Relaxed structures: Ga2AlAs3

In Ga2AlAs3, one As atom in 12 (next to 4 Ga) was replaced by Te or Bi. All runs used one cell of 24 atoms, in which the atoms and the lattice relaxed.

Te substituting for As (next to 4 Ga) in Ga2AlAs3 (P3m1), 1 in 12, relaxed in PBE (VASP):
{"group": "P3m1", "cell": {"a": 8.239, "c": 10.008}, "sites": [["Al", "1c", "2/3", "1/3", 0.997], ["Al", "3d", 0.1678, 0.3357, 0.0009], ["As", "1b", "1/3", "2/3", 0.0829], ["As", "1c", "2/3", "1/3", 0.749], ["As", "3d", 0.0029, 0.5015, 0.4177], ["As", "3d", 0.1693, 0.3386, 0.7521], ["As", "3d", 0.3343, 0.1672, 0.0774], ["Ga", "1a", 0, 0, 0.6932], ["Ga", "1b", "1/3", "2/3", 0.3322], ["Ga", "3d", 0.3587, 0.1794, 0.3259], ["Ga", "3d", 0.501, 0.002, 0.6686], ["Te", "1a", 0, 0, 0.4182]]}

Bi substituting for As (next to 4 Ga) in Ga2AlAs3 (P3m1), 1 in 12, relaxed in PBE (VASP):
{"group": "P3m1", "cell": {"a": 8.207, "c": 10.026}, "sites": [["Al", "1c", "2/3", "1/3", 0.9932], ["Al", "3d", 0.1682, 0.3364, 0.0032], ["As", "1b", "1/3", "2/3", 0.0864], ["As", "1c", "2/3", "1/3", 0.7463], ["As", "3d", 0.1692, 0.3384, 0.7552], ["As", "3d", 0.3368, 0.1684, 0.0775], ["As", "3d", 0.5001, 0.0002, 0.4159], ["Bi", "1a", 0, 0, 0.4196], ["Ga", "1a", 0, 0, 0.688], ["Ga", "1b", "1/3", "2/3", 0.3341], ["Ga", "3d", 0.3505, 0.1752, 0.3266], ["Ga", "3d", 0.5004, 0.0007, 0.6658]]}
